Relaxed structures: Ca4MgIn3

In Ca4MgIn3, one In atom in 12 (14-fold site) was replaced by Ge or Hg. All runs used one cell of 32 atoms, in which the atoms and the lattice relaxed.

Ge substituting for In (14-fold site) in Ca4MgIn3 (R-3m), 1 in 12, relaxed in r2SCAN:
{"group": "R3m", "cell": {"a": 10.852, "c": 26.663}, "sites": [["Ca", "3a", 0, 0, 0.1315], ["Ca", "3a", 0, 0, 0.3762], ["Ca", "3a", 0, 0, 0.6233], ["Ca", "3a", 0, 0, 0.8762], ["Ca", "9b", 0.0072, 0.5036, 0.1274], ["Ca", "9b", 0.0101, 0.505, 0.8733], ["Ca", "9b", 0.1674, 0.3347, 0.7095], ["Ca", "9b", 0.1707, 0.3414, 0.9537], ["Ge", "3a", 0, 0, 0.2576], ["In", "3a", 0, 0, 0.5028], ["In", "3a", 0, 0, 0.7504], ["In", "9b", 0.0022, 0.5011, 0.2538], ["In", "9b", 0.0027, 0.5014, 0.745], ["In", "9b", 0.0119, 0.5059, 0.4966], ["Mg", "3a", 0, 0, 0.0021], ["Mg", "9b", 0.1673, 0.3345, 0.334]]}

Ge substituting for In (14-fold site) in Ca4MgIn3 (R-3m), 1 in 12, relaxed in PBEsol:
{"group": "R3m", "cell": {"a": 10.733, "c": 26.343}, "sites": [["Ca", "3a", 0, 0, 0.124], ["Ca", "3a", 0, 0, 0.3687], ["Ca", "3a", 0, 0, 0.6239], ["Ca", "3a", 0, 0, 0.8767], ["Ca", "9b", 0.0014, 0.5007, 0.124], ["Ca", "9b", 0.0077, 0.5039, 0.8792], ["Ca", "9b", 0.17, 0.3399, 0.7061], ["Ca", "9b", 0.1715, 0.343, 0.9598], ["Ge", "3a", 0, 0, 0.2433], ["In", "3a", 0, 0, 0.7495], ["In", "3a", 0, 0, 0.9977], ["In", "9b", 0.1676, 0.3353, 0.5802], ["In", "9b", 0.1679, 0.3358, 0.0875], ["In", "9b", 0.1723, 0.3445, 0.3365], ["Mg", "3a", 0, 0, 0.4982], ["Mg", "9b", 0.0014, 0.5007, 0.4994]]}

Ge substituting for In (14-fold site) in Ca4MgIn3 (R-3m), 1 in 12, relaxed in r2SCAN+SOC:
{"group": "R3m", "cell": {"a": 10.849, "c": 26.652}, "sites": [["Ca", "3a", 0, 0, 0.1231], ["Ca", "3a", 0, 0, 0.3761], ["Ca", "3a", 0, 0, 0.6314], ["Ca", "3a", 0, 0, 0.8762], ["Ca", "9b", 0.0071, 0.5036, 0.6275], ["Ca", "9b", 0.0099, 0.5049, 0.3733], ["Ca", "9b", 0.1675, 0.335, 0.2096], ["Ca", "9b", 0.1707, 0.3414, 0.4537], ["Ge", "3a", 0, 0, 0.7576], ["In", "3a", 0, 0, 0.0025], ["In", "3a", 0, 0, 0.2503], ["In", "9b", 0.0019, 0.501, 0.7539], ["In", "9b", 0.0024, 0.5012, 0.245], ["In", "9b", 0.0118, 0.5059, 0.9966], ["Mg", "3a", 0, 0, 0.5018], ["Mg", "9b", 0.1674, 0.3348, 0.834]]}

Ge substituting for In (14-fold site) in Ca4MgIn3 (R-3m), 1 in 12, relaxed in HSE06:
{"group": "R3m", "cell": {"a": 10.904, "c": 26.794}, "sites": [["Ca", "3a", 0, 0, 0.1236], ["Ca", "3a", 0, 0, 0.3687], ["Ca", "3a", 0, 0, 0.6227], ["Ca", "3a", 0, 0, 0.8756], ["Ca", "9b", 0.001, 0.5005, 0.1246], ["Ca", "9b", 0.007, 0.5035, 0.8792], ["Ca", "9b", 0.1708, 0.3416, 0.7065], ["Ca", "9b", 0.172, 0.344, 0.9598], ["Ge", "3a", 0, 0, 0.2423], ["In", "3a", 0, 0, 0.7477], ["In", "3a", 0, 0, 0.9962], ["In", "9b", 0.1684, 0.3369, 0.5805], ["In", "9b", 0.1685, 0.3371, 0.0878], ["In", "9b", 0.1734, 0.3467, 0.3373], ["Mg", "3a", 0, 0, 0.497], ["Mg", "9b", 0.1668, 0.3337, 0.8331]]}

Hg substituting for In (14-fold site) in Ca4MgIn3 (R-3m), 1 in 12, relaxed in r2SCAN:
{"group": "R3m", "cell": {"a": 10.87, "c": 26.803}, "sites": [["Ca", "3a", 0, 0, 0.1152], ["Ca", "3a", 0, 0, 0.3695], ["Ca", "3a", 0, 0, 0.6268], ["Ca", "3a", 0, 0, 0.8702], ["Ca", "9b", 0.1673, 0.3346, 0.7074], ["Ca", "9b", 0.1701, 0.3401, 0.9618], ["Ca", "9b", 0.1702, 0.3404, 0.2133], ["Ca", "9b", 0.1716, 0.3432, 0.457], ["Hg", "3a", 0, 0, 0.7476], ["In", "3a", 0, 0, 0.2368], ["In", "3a", 0, 0, 0.9907], ["In", "9b", 0.1698, 0.3395, 0.3362], ["In", "9b", 0.1714, 0.3428, 0.0899], ["In", "9b", 0.1723, 0.3446, 0.5817], ["Mg", "3a", 0, 0, 0.4927], ["Mg", "9b", 0.1757, 0.3513, 0.8364]]}

Hg substituting for In (14-fold site) in Ca4MgIn3 (R-3m), 1 in 12, relaxed in PBEsol:
{"group": "R3m", "cell": {"a": 10.757, "c": 26.461}, "sites": [["Ca", "3a", 0, 0, 0.1266], ["Ca", "3a", 0, 0, 0.371], ["Ca", "3a", 0, 0, 0.6168], ["Ca", "3a", 0, 0, 0.87], ["Ca", "9b", 0.1671, 0.3342, 0.2075], ["Ca", "9b", 0.1695, 0.3391, 0.4615], ["Ca", "9b", 0.1696, 0.3392, 0.7126], ["Ca", "9b", 0.1711, 0.3423, 0.957], ["Hg", "3a", 0, 0, 0.2477], ["In", "3a", 0, 0, 0.4924], ["In", "3a", 0, 0, 0.739], ["In", "9b", 0.1693, 0.3385, 0.8356], ["In", "9b", 0.1708, 0.3415, 0.5888], ["In", "9b", 0.1713, 0.3427, 0.0819], ["Mg", "3a", 0, 0, 0.9938], ["Mg", "9b", 0.174, 0.348, 0.3361]]}

Hg substituting for In (14-fold site) in Ca4MgIn3 (R-3m), 1 in 12, relaxed in r2SCAN+SOC:
{"group": "R3m", "cell": {"a": 10.862, "c": 26.787}, "sites": [["Ca", "3a", 0, 0, 0.1302], ["Ca", "3a", 0, 0, 0.3729], ["Ca", "3a", 0, 0, 0.6304], ["Ca", "3a", 0, 0, 0.8851], ["Ca", "9b", 0.0007, 0.5004, 0.6259], ["Ca", "9b", 0.0067, 0.5033, 0.3715], ["Ca", "9b", 0.0074, 0.5037, 0.12], ["Ca", "9b", 0.0107, 0.5053, 0.8764], ["Hg", "3a", 0, 0, 0.2525], ["In", "3a", 0, 0, 0.0096], ["In", "3a", 0, 0, 0.7632], ["In", "9b", 0.0059, 0.5029, 0.9973], ["In", "9b", 0.0097, 0.5049, 0.2433], ["In", "9b", 0.0118, 0.5059, 0.7516], ["Mg", "3a", 0, 0, 0.5075], ["Mg", "9b", 0.0186, 0.5093, 0.4969]]}

Hg substituting for In (14-fold site) in Ca4MgIn3 (R-3m), 1 in 12, relaxed in HSE06:
{"group": "R3m", "cell": {"a": 10.929, "c": 26.947}, "sites": [["Ca", "3a", 0, 0, 0.1159], ["Ca", "3a", 0, 0, 0.3697], ["Ca", "3a", 0, 0, 0.6259], ["Ca", "3a", 0, 0, 0.8701], ["Ca", "9b", 0.1677, 0.3355, 0.7077], ["Ca", "9b", 0.17, 0.34, 0.2128], ["Ca", "9b", 0.1705, 0.341, 0.9614], ["Ca", "9b", 0.1711, 0.3421, 0.4575], ["Hg", "3a", 0, 0, 0.7464], ["In", "3a", 0, 0, 0.2372], ["In", "3a", 0, 0, 0.9904], ["In", "9b", 0.1703, 0.3407, 0.3364], ["In", "9b", 0.1716, 0.3431, 0.0891], ["In", "9b", 0.1726, 0.3451, 0.5825], ["Mg", "3a", 0, 0, 0.4924], ["Mg", "9b", 0.1755, 0.3511, 0.8365]]}
